MoRu4Co (P-6m2)

MoRu4Co was modelled from MoRu4Ir (P-6m2; itself made from Ru by substitution) by replacing Ir by Co.

Method
Structure relaxed by PBEsol in the program GPAW. Relaxed separately: the machine-learned potential PET-OMat-S, r2SCAN (our DFT code) and PBE (our DFT code).

Computing times, on virtual CPUs of a shared Intel Xeon (Granite Rapids) server
Method | k-points | One run
PBEsol (GPAW) | 16×16×3 | not given
PBE (our DFT code) | 16×16×3 | 2.1 min on 1 CPU
r2SCAN (our DFT code) | 16×16×3 | 1.7 min on 2 CPUs
PET-OMat-S | n/a | under 1 s on 1 CPU
One run is the wall time to compute the 6-atom cell from scratch, at fixed geometry with those k-points, plus any analysis of its bands, orbitals and charges, which differs between methods.

The density of states is a broadened average over interpolated bands, and can be 20% or more from the value at the Fermi level itself. The spins were started parallel, and another order may lie lower.

Structure
Hexagonal, P-6m2 (No. 187), with a = 2.690 Å, c = 12.659 Å
Mo 1b (0, 0, 1/2)
Ru 2i (2/3, 1/3, 0.3243), 2g (0, 0, 0.1574)
Co 1e (2/3, 1/3, 0)

Properties
Property | Method and value
Formation energy (eV/atom) | PBEsol gives 0.085, PET-OMat-S gives 0.091, PBE gives 0.085
Spin moment per atom (μB) | PBEsol gives 0.20, r2SCAN gives 0.30, PBE gives 0.22
Volume per atom (Å³) | PBEsol gives 13.23, PET-OMat-S gives 13.66, PBE gives 13.70
Bulk modulus (GPa) | PET-OMat-S gives 255
Density of states at E_F (states/eV per atom) | PBEsol gives 0.99, r2SCAN gives 0.88, PBE gives 1.01

It has no band gap in PBEsol, and the states at the Fermi level are mainly Ru d and Co d.

Stability
At 0 K, PET-OMat-S finds no imaginary vibration at the zone centre. In PBEsol it is unstable against its elements.